Trigonal Y2Pd2SiTe from first principles

This crystal was built from Y2Pt2SiTe (R3m; itself made from YPtSb by substitution) by replacing Pt by Pd.

Method
The geometry is from PBEsol (GPAW, 600 eV cutoff) under symmetry constraints. Single-point runs followed with LAK (VASP). Values from the machine-learned potential PET-OMat-S follow a separate relaxation.

Computing times, on virtual CPUs of a shared server
Method | k-points | One run
PBEsol (GPAW) | 9×9×9 | 6.2 min on 8 CPUs
LAK (VASP) | 9×9×9 | not given
PET-OMat-S | n/a | under 1 s on 1 CPU
One run is the wall time to compute the 6-atom cell from scratch, at fixed geometry with those k-points, plus any analysis of its bands, orbitals and charges, which differs between methods.

Spin-orbit coupling is left out of the properties listed below, though the crystal holds Te. In LAK, the conduction edge lies off the points of symmetry and was only roughly located, which at times puts the electron mass 10% or more off.

Structure
The crystal is trigonal (R3m). Its primitive cell in POSCAR format:
Y2Pd2SiTe
1.0
2.2535 -3.9032 0
4.507 0 0
-2.2535 1.3011 7.4627
Si Y Te Pd
1 2 1 2
Direct
0.0009 0.0009 0.0027
0.2558 0.2558 0.7674
0.744 0.744 0.232
0.4985 0.4985 0.4956
0.8793 0.8793 0.6378
0.3716 0.3716 0.1147

Properties
Property | Method and value
Band gap (eV) | PBEsol gives 0.21, LAK gives 0.40
Formation energy (eV/atom) | PBEsol gives −1.016, PET-OMat-S gives −0.971
Volume per atom (Å³) | PBEsol gives 21.88, PET-OMat-S gives 22.88
Bulk modulus (GPa) | PET-OMat-S gives 79
Harmonic-mean electron mass (m_e) | LAK gives 0.430
Harmonic-mean hole mass (m_e) | LAK gives 0.21

Stability
At 0 K, PET-OMat-S finds no imaginary vibration in a supercell of 48 atoms.